Relaxed structures: PdAuIn2

Films of PdAuIn2 with (110) faces were cut to different thicknesses. Each has the bulk's composition, and bare surfaces. The in-plane lattice was held at the bulk's, and all atoms relaxed.

PdAuIn2 (P4/mmm), relaxed in r2SCAN:
{"group": "P4/mmm", "cell": {"a": 3.346, "c": 6.677}, "sites": [["Au", "1b", 0, 0, 0.5], ["In", "2h", 0.5, 0.5, 0.2385], ["Pd", "1a", 0, 0, 0]]}

PdAuIn2 (P4/mmm), relaxed in PBEsol:
{"group": "P4/mmm", "cell": {"a": 3.322, "c": 6.638}, "sites": [["Au", "1b", 0, 0, 0.5], ["In", "2h", 0.5, 0.5, 0.2387], ["Pd", "1a", 0, 0, 0]]}

The (110) surface of PdAuIn2 (P4/mmm), 4.7 Å film, relaxed in r2SCAN:
8
Lattice="6.6769 0 0 0 4.7323 0 0 0 15.3493" pbc="T T F"
Au 3.338 2.366 6.336
In 1.674 0 6.402
In 5.003 0 6.402
Pd 0 2.366 6.742
Pd 0 0 8.608
In 1.674 2.366 8.948
In 5.003 2.366 8.948
Au 3.338 0 9.013

The (110) surface of PdAuIn2 (P4/mmm), 4.7 Å film, relaxed in PBEsol:
8
Lattice="6.6379 0 0 0 4.6986 0 0 0 15.3493" pbc="T T F"
In 1.664 0 6.412
In 4.974 0 6.412
Au 3.319 2.349 6.385
Pd 0 2.349 6.741
Pd 0 0 8.609
In 1.664 2.349 8.937
In 4.974 2.349 8.937
Au 3.319 0 8.964

The (110) surface of PdAuIn2 (P4/mmm), 7.0 Å film, relaxed in r2SCAN:
12
Lattice="6.6769 0 0 0 4.7323 0 0 0 17.6986" pbc="T T F"
In 1.626 0 6.338
In 5.051 0 6.338
Au 3.338 2.366 6.346
Pd 0 2.366 6.663
Pd 0 0 8.849
Au 3.338 0 8.849
In 1.654 2.366 8.849
In 5.023 2.366 8.849
Pd 0 2.366 11.035
In 1.626 0 11.361
In 5.051 0 11.361
Au 3.338 2.366 11.353

The (110) surface of PdAuIn2 (P4/mmm), 7.0 Å film, relaxed in PBEsol:
12
Lattice="6.6379 0 0 0 4.6986 0 0 0 17.6986" pbc="T T F"
In 1.611 0 6.369
In 5.027 0 6.369
Au 3.319 2.349 6.423
Pd 0 2.349 6.669
Pd 0 0 8.849
Au 3.319 0 8.849
In 1.635 2.349 8.849
In 5.003 2.349 8.849
Pd 0 2.349 11.03
In 1.611 0 11.33
In 5.027 0 11.33
Au 3.319 2.349 11.276

The (110) surface of PdAuIn2 (P4/mmm), 9.4 Å film, relaxed in r2SCAN:
16
Lattice="6.6769 0 0 0 4.7323 0 0 0 20.0478" pbc="T T F"
In 1.62 0 6.325
In 5.056 0 6.325
Au 3.338 2.366 6.34
Pd 0 2.366 6.621
In 1.621 2.366 8.798
In 5.056 2.366 8.798
Pd 0 0 8.892
Au 3.338 0 8.871
In 1.621 0 11.25
In 5.056 0 11.25
Pd 0 2.366 11.155
Au 3.338 2.366 11.177
Pd 0 0 13.426
Au 3.338 0 13.708
In 1.62 2.366 13.723
In 5.056 2.366 13.723

The (110) surface of PdAuIn2 (P4/mmm), 9.4 Å film, relaxed in PBEsol:
16
Lattice="6.6379 0 0 0 4.6986 0 0 0 20.0478" pbc="T T F"
In 1.602 0 6.353
In 5.036 0 6.353
Au 3.319 2.349 6.443
Pd 0 2.349 6.655
Au 3.319 0 8.841
In 1.608 2.349 8.836
In 5.03 2.349 8.836
Pd 0 0 8.864
In 1.608 0 11.212
In 5.03 0 11.212
Pd 0 2.349 11.184
Au 3.319 2.349 11.207
Pd 0 0 13.393
Au 3.319 0 13.605
In 1.602 2.349 13.695
In 5.036 2.349 13.695
